Relaxed structures: NiTi

Films of NiTi with (010) faces were cut to different thicknesses. Each has the bulk's composition, and bare surfaces. The in-plane lattice was held at the bulk's, and all atoms relaxed.

The (010) surface of NiTi (P21/m), 7.9 Å film, relaxed in PBEsol (VASP):
8
Lattice="4.853 0.0001 0 -0.835 2.7476 0 0 0 18.9606" pbc="T T F"
Ni 2.785 1.61 6.567
Ti 0.35 2.37 6.607
Ti 3.713 0.395 8.45
Ni 1.253 1.143 8.502
Ni 2.765 1.605 10.459
Ti 0.305 2.353 10.511
Ti 3.668 0.378 12.354
Ni 1.233 1.137 12.394
